Relaxed structures: FeGeAl

In FeGeAl, every Ge atom was replaced by Si, In, Sn or Tl. Each began in the structure of FeGeAl, and the atoms and the lattice relaxed within its symmetry.

FeSiAl (I4mm), spin-polarized, relaxed in LDA (GPAW):
{"group": "I4mm", "cell": {"a": 3.009, "c": 7.726}, "sites": [["Al", "2a", 0, 0, 0.3388], ["Fe", "2a", 0, 0, 0.0123], ["Si", "2a", 0, 0, 0.6542]]}

FeSiAl (I4mm), spin-polarized, relaxed in r2SCAN (GPAW):
{"group": "I4mm", "cell": {"a": 3.063, "c": 7.77}, "sites": [["Al", "2a", 0, 0, 0.3385], ["Fe", "2a", 0, 0, 0.0111], ["Si", "2a", 0, 0, 0.6557]]}

FeTlAl (I4mm), spin-polarized, relaxed in LDA (GPAW) (doubtful):
{"group": "I4mm", "cell": {"a": 3.103, "c": 9.5}, "sites": [["Al", "2a", 0, 0, 0.37], ["Fe", "2a", 0, 0, 0.974], ["Tl", "2a", 0, 0, 0.6613]]}

FeTlAl (I4mm), spin-polarized, relaxed in r2SCAN (GPAW) (doubtful):
{"group": "I4mm", "cell": {"a": 3.193, "c": 10.541}, "sites": [["Al", "2a", 0, 0, 0.3739], ["Fe", "2a", 0, 0, 0.9734], ["Tl", "2a", 0, 0, 0.658]]}

FeTlAl (I4mm), held on the lattice of FeGeAl, relaxed in PBEsol (VASP):
{"group": "I4mm", "cell": {"a": 3.137, "c": 7.848}, "sites": [["Al", "2a", 0, 0, 0.3481], ["Fe", "2a", 0, 0, 0.9899], ["Tl", "2a", 0, 0, 0.6673]]}

FeTlAl (I4mm), held on the lattice of FeGeAl, relaxed in LDA (GPAW):
{"group": "I4mm", "cell": {"a": 3.105, "c": 7.781}, "sites": [["Al", "2a", 0, 0, 0.3482], ["Fe", "2a", 0, 0, 0.9899], ["Tl", "2a", 0, 0, 0.6672]]}

FeTlAl (I4mm), held on the lattice of FeGeAl, relaxed in r2SCAN (GPAW):
{"group": "I4mm", "cell": {"a": 3.161, "c": 7.843}, "sites": [["Al", "2a", 0, 0, 0.3471], ["Fe", "2a", 0, 0, 0.9907], ["Tl", "2a", 0, 0, 0.6675]]}
